Relaxed structures: BaCu2S2

In BaCu2S2, one Ba atom in 5 was replaced by Rb or Cs. All runs used one cell of 25 atoms, in which the atoms and the lattice relaxed.

Rb substituting for Ba in BaCu2S2 (I4/mmm), 1 in 5, relaxed in r2SCAN (VASP):
{"group": "I4/m", "cell": {"a": 8.688, "c": 12.737}, "sites": [["Ba", "8h", 0.1107, 0.6964, 0.5], ["Cu", "4d", 0, 0.5, 0.25], ["Cu", "16i", 0.098, 0.199, 0.2497], ["Rb", "2a", 0, 0, 0], ["S", "4e", 0, 0, 0.3592], ["S", "16i", 0.1022, 0.6971, 0.1426]]}

Rb substituting for Ba in BaCu2S2 (I4/mmm), 1 in 5, relaxed in PBEsol (GPAW):
{"group": "I4/m", "cell": {"a": 8.625, "c": 12.515}, "sites": [["Ba", "8h", 0.1093, 0.6966, 0.5], ["Cu", "4d", 0, 0.5, 0.25], ["Cu", "16i", 0.0984, 0.1994, 0.2498], ["Rb", "2a", 0, 0, 0], ["S", "4e", 0, 0, 0.3604], ["S", "16i", 0.102, 0.6976, 0.1413]]}

Cs substituting for Ba in BaCu2S2 (I4/mmm), 1 in 5, relaxed in r2SCAN (VASP):
{"group": "I4/m", "cell": {"a": 8.727, "c": 12.793}, "sites": [["Ba", "8h", 0.1099, 0.6963, 0.5], ["Cs", "2a", 0, 0, 0], ["Cu", "4d", 0, 0.5, 0.25], ["Cu", "16i", 0.0969, 0.1988, 0.2493], ["S", "4e", 0, 0, 0.3584], ["S", "16i", 0.1042, 0.6948, 0.1439]]}

Cs substituting for Ba in BaCu2S2 (I4/mmm), 1 in 5, relaxed in PBEsol (GPAW):
{"group": "I4/m", "cell": {"a": 8.652, "c": 12.582}, "sites": [["Ba", "8h", 0.1088, 0.6964, 0.5], ["Cs", "2a", 0, 0, 0], ["Cu", "4d", 0, 0.5, 0.25], ["Cu", "16i", 0.0975, 0.1991, 0.2493], ["S", "4e", 0, 0, 0.3598], ["S", "16i", 0.1037, 0.6956, 0.1425]]}
